Computed properties of Ag3CuBr4 (R-3m)

This crystal was built from Ag3CuCl4 (R-3m; itself made from AgCl by substitution) by replacing Cl by Br.

Our DFT code relaxed the cell in PBE, with our DFT code's soft PAW datasets, plane waves to 420 eV, Gaussian smearing of 0.02 eV. That geometry also served for the hybrid HSEsol (our DFT code). A copy was also relaxed with the machine-learned potential PET-OMAD-S.

Computing times, on virtual CPUs of a shared Intel Xeon (Granite Rapids) server
Method | k-points | One run
PBE (our DFT code) | 8×8×8 | 2.1 min on 1 CPU
r2SCAN (our DFT code) | 8×8×8 | 2.3 min on 1 CPU
HSEsol (our DFT code) | 4×4×4 | 3.1 min on 2 CPUs
PET-OMAD-S | n/a | under 1 s on 1 CPU
One run is the wall time to compute the 8-atom cell from scratch, at fixed geometry with those k-points, plus any analysis of its bands, orbitals and charges, which differs between methods.

A machine-learned potential finds that this structure, once disturbed, distorts and gains at least 38 meV per atom. The formation energy's elemental references include the Br2 molecule.

The crystal is trigonal (R-3m). Its primitive cell in extended XYZ format, in Å:
8
Lattice="-4.0203 0 0 2.0102 -3.4817 0 2.0102 1.1606 13.449" pbc="T T T"
Br -2.01 -1.161 1.448
Br 0 0 4.976
Br 0 -2.321 8.473
Br 2.01 -1.161 12.001
Cu 0 0 0
Ag 0 -2.321 3.232
Ag 2.01 -1.161 6.725
Ag 0 0 10.217

Cu has 6 Br at 2.74 Å; Ag has 6 Br at 2.90 to 2.93 Å.

Property | PBE | HSEsol | PET-OMAD-S
Band gap (eV) | 0.05 | 1.55 | n/a
Formation energy (eV/atom) | −0.312 | n/a | −0.313
Volume per atom (Å³) | 23.53 | n/a | 21.65
Highest TO phonon at Γ (cm⁻¹) | 130 | n/a | 144

The PBE gap is so narrow that the bands may be crossed or inverted. Local-orbital LDA in the program CP2K disagrees on the formation energy, giving −0.455 eV/atom.

At 0 K, PBE finds it unstable, with imaginary vibration at the zone centre (down to 36i cm⁻¹).